Relaxed structures: Rb2Na2Cu2SbP

In Rb2Na2Cu2SbP, every Cu atom was replaced by Li, Ag or Au. Each began in the structure of Rb2Na2Cu2SbP, and the atoms and the lattice relaxed within its symmetry.

Rb2Na2Au2SbP (Pm), relaxed in r2SCAN (VASP):
{"group": "Pm", "cell": {"a": 5.833, "b": 5.993, "c": 6.953, "beta": 107.62}, "sites": [["Au", "2c", 0.989, 0.2472, 0.9657], ["Na", "1a", 0.2021, 0, 0.517], ["Na", "1b", 0.8044, 0.5, 0.5338], ["P", "1a", 0.7873, 0, 0.7003], ["Rb", "1a", 0.5778, 0, 0.1858], ["Rb", "1b", 0.4472, 0.5, 0.8395], ["Sb", "1b", 0.2032, 0.5, 0.2923]]}
